Relaxed structures: HfZrC2

In HfZrC2, every Hf atom was replaced by Ti or Nb. Each began in the structure of HfZrC2, and the atoms and the lattice relaxed within its symmetry.

NbZrC2 (P4/mmm), held on the lattice of HfZrC2, relaxed in PBEsol:
{"group": "P4/mmm", "cell": {"a": 3.28, "c": 4.637}, "sites": [["C", "1b", 0, 0, 0.5], ["C", "1c", 0.5, 0.5, 0], ["Nb", "1a", 0, 0, 0], ["Zr", "1d", 0.5, 0.5, 0.5]]}
